Relaxed structures: GeSi2C2Sn

One point defect at a time was put into GeSi2C2Sn: C vacancy (next to 1 Si); Ge-on-Si antisite (next to 4 C); Sn vacancy. The perfect cell has 24 atoms. Its lattice was held, and the atoms relaxed.

GeSi2C2Sn (P3m1), relaxed in PBE (VASP):
{"group": "P3m1", "cell": {"a": 3.524, "c": 8.808}, "sites": [["C", "1a", 0, 0, 0.708], ["C", "1c", "2/3", "1/3", 0.9836], ["Ge", "1b", "1/3", "2/3", 0.3198], ["Si", "1a", 0, 0, 0.9201], ["Si", "1c", "2/3", "1/3", 0.1995], ["Sn", "1b", "1/3", "2/3", 0.6191]]}

A neutral C vacancy (next to 1 Si) in GeSi2C2Sn (P3m1), 24-atom cell, relaxed in PBE (VASP):
{"group": "P3m1", "cell": {"a": 7.048, "c": 8.808}, "sites": [["C", "1c", "2/3", "1/3", 0.9812], ["C", "3d", 0.0002, 0.5001, 0.7071], ["C", "3d", 0.1694, 0.3388, 0.9831], ["Ge", "1b", "1/3", "2/3", 0.3191], ["Ge", "3d", 0.3376, 0.1688, 0.3225], ["Si", "1a", 0, 0, 0.9099], ["Si", "1c", "2/3", "1/3", 0.1946], ["Si", "3d", 0.0026, 0.5013, 0.9185], ["Si", "3d", 0.1651, 0.3302, 0.199], ["Sn", "1b", "1/3", "2/3", 0.6183], ["Sn", "3d", 0.3179, 0.159, 0.626]]}

A neutral Ge-on-Si antisite (next to 4 C) in GeSi2C2Sn (P3m1), 24-atom cell, relaxed in PBE (VASP):
{"group": "P3m1", "cell": {"a": 7.048, "c": 8.808}, "sites": [["C", "1a", 0, 0, 0.9831], ["C", "1b", "1/3", "2/3", 0.7], ["C", "3d", 0.333, 0.1665, 0.7079], ["C", "3d", 0.5087, 0.0174, 0.986], ["Ge", "1b", "1/3", "2/3", 0.9237], ["Ge", "1c", "2/3", "1/3", 0.3255], ["Ge", "3d", 0.1664, 0.3328, 0.3175], ["Si", "1a", 0, 0, 0.198], ["Si", "3d", 0.338, 0.169, 0.92], ["Si", "3d", 0.502, 0.004, 0.2012], ["Sn", "1c", "2/3", "1/3", 0.6212], ["Sn", "3d", 0.1659, 0.3318, 0.6169]]}

A neutral Sn vacancy in GeSi2C2Sn (P3m1), 24-atom cell, relaxed in PBE (VASP):
{"group": "P3m1", "cell": {"a": 7.048, "c": 8.808}, "sites": [["C", "1b", "1/3", "2/3", 0.9868], ["C", "1c", "2/3", "1/3", 0.7081], ["C", "3d", 0.1716, 0.3431, 0.7043], ["C", "3d", 0.3295, 0.1647, 0.9815], ["Ge", "1a", 0, 0, 0.3781], ["Ge", "3d", 0.5055, 0.011, 0.319], ["Si", "1b", "1/3", "2/3", 0.1984], ["Si", "1c", "2/3", "1/3", 0.9192], ["Si", "3d", 0.1645, 0.329, 0.9109], ["Si", "3d", 0.3017, 0.1508, 0.1949], ["Sn", "3d", 0.5006, 0.0012, 0.6195]]}
